Crystal record: Pt10HgPbSi2 (Pmmm)

The starting structure is that of Pt5TlAs (P4/mmm), with Tl replaced by equal parts of Hg and Pb and As replaced by Si in one ordered arrangement.

VASP relaxed the cell in PBEsol, with PBE PAW potentials (Si, Pt, Hg, Pb_d), a 450 eV cutoff, Gaussian smearing of 0.1 eV. A copy was also relaxed with the machine-learned potential PET-OMat-S.

Computing times, on virtual CPUs of a shared server
Method | k-points | One run
PBEsol (VASP) | 8×4×4 | 3.6 min on 4 CPUs
PET-OMat-S | n/a | under 1 s on 1 CPU
One run is the wall time to compute the 14-atom cell from scratch, at fixed geometry with those k-points, plus any analysis of its bands, orbitals and charges, which differs between methods.

The density of states is a broadened average over interpolated bands, and can be 20% or more from the value at the Fermi level itself. The k-mesh alone can make changes of about 3% in the density of states, so its trend here is hardly resolved.

The crystal is orthorhombic (Pmmm). Its primitive cell in extended XYZ format, in Å:
14
Lattice="0 0 3.9556 -7.1609 0 0 0 -7.9093 0" pbc="T T T"
Si -3.58 -5.95 0
Si -3.58 -1.959 0
Pt -2.15 -5.947 1.978
Pt -5.01 -5.947 1.978
Pt -2.133 0 0
Pt -5.028 0 0
Pt 0 -5.926 0
Pt -2.15 -1.963 1.978
Pt -5.01 -1.963 1.978
Pt -2.165 -3.955 0
Pt -4.996 -3.955 0
Pt 0 -1.983 0
Hg 0 0 1.978
Pb 0 -3.955 1.978

Formation energy (eV/atom): PBEsol gives −0.346, PET-OMat-S gives −0.335
Volume per atom (Å³): PBEsol gives 16.00, PET-OMat-S gives 16.64
Bulk modulus (GPa): PET-OMat-S gives 180
Density of states within 0.4 eV of E_F (states/eV per atom): PBEsol gives 0.43

It has no band gap in PBEsol, and the states at the Fermi level are mainly Pt d.

At 0 K, PET-OMat-S finds no imaginary vibration in a supercell of 28 atoms.